Crystal record: VNiBi (P63/mmc)

This crystal was modelled from VNiAs (Pnma) by replacing As by Bi.

PBEsol: plane-wave DFT (our DFT code), gave the structure
HSE06: hybrid DFT (our DFT code), at the PBEsol geometry
SevenNet-0: machine-learned potential, relaxed for itself

Computing times, on virtual CPUs of a shared AMD EPYC server
Method | k-points | One run
PBEsol (our DFT code) | 5×9×5 | 2.2 min on 1 CPU
rMS-RPBEl (VASP) | 5×9×5 | not given
r2SCAN (our DFT code) | 5×9×5 | 1.7 min on 2 CPUs
HSE06 (our DFT code) | 5×9×5 | 2 min on 16 CPUs
HISS (our DFT code) | 5×9×5 | 2.3 min on 16 CPUs
SevenNet-0 | n/a | under 1 s on 1 CPU
PBEsol+DMFT (w2dynamics) | 8×8×6 | not given
One run is the wall time to compute the 12-atom cell from scratch, at fixed geometry with those k-points, plus any analysis of its bands, orbitals and charges, which differs between methods. DMFT's k-points and times are for primitive cells, which can have fewer atoms, and one run covers its bands and all the iterations of its loop.

The cell's proportions changed by 37% as it relaxed. HSE06 tends to make a metal's bands too wide and its moments too large, so a GGA is often nearer to measurement. The density of states is a broadened average over interpolated bands, and can be 20% or more from the value at the Fermi level itself. Bulk VNiBi was computed with parallel spins. At its relaxed geometry under PBEsol, the lower of two antiparallel starts ends about 55 meV per magnetic atom lower, so the moment, gap and stability given are not the ground state's.

The crystal is hexagonal (P63/mmc). Its 12-atom cell in extended XYZ format, in Å:
12
Lattice="5.4939 0 0 0 0 -4.4572 0 7.7194 0" pbc="T T T"
V 2.747 5.79 -1.114
V 2.747 1.93 -3.343
V 0 1.93 -3.343
V 5.494 5.79 -1.114
Ni 4.12 0.643 -1.114
Ni 1.373 7.076 -3.343
Ni 4.12 4.503 -3.343
Ni 1.374 3.216 -1.114
Bi 4.12 3.216 -1.114
Bi 1.373 4.503 -3.343
Bi 4.12 7.076 -3.343
Bi 1.374 0.643 -1.114

Property | PBEsol | HSE06 | SevenNet-0
Formation energy (eV/atom) | 0.250 | n/a | 0.252
Spin moment per atom (μB) | 0.42 | 0.99 | n/a
Volume per atom (Å³) | 15.75 | n/a | 16.52
Bulk modulus (GPa) | 134 | n/a | 108
Density of states within 0.4 eV of E_F (states/eV per atom) | 1.08 | 0.40 | n/a
Shear modulus (GPa) | 38 | n/a | 15

It has no band gap in PBEsol, and the states at the Fermi level are mainly V d and Ni d. It has none in HSE06 or HISS either. Dynamical mean-field theory (PBEsol+DMFT in w2dynamics; U = 8.5 eV and J = 0.93 eV on Ni d; U = 4.9 eV and J = 0.64 eV on V d) describes the paramagnet at 600 K. Such results depend on U and J. The paramagnet is a metal whose quasiparticles are damped, so its mass enhancement is rough. It has a mass enhancement of 3.2 and unscreened d moments of up to 1.8 μB.

At 0 K, PBEsol finds no imaginary vibration at the zone centre, though SevenNet-0 finds it unstable, with imaginary vibration at the zone centre (down to 31i cm⁻¹). In PBEsol it is unstable against its elements.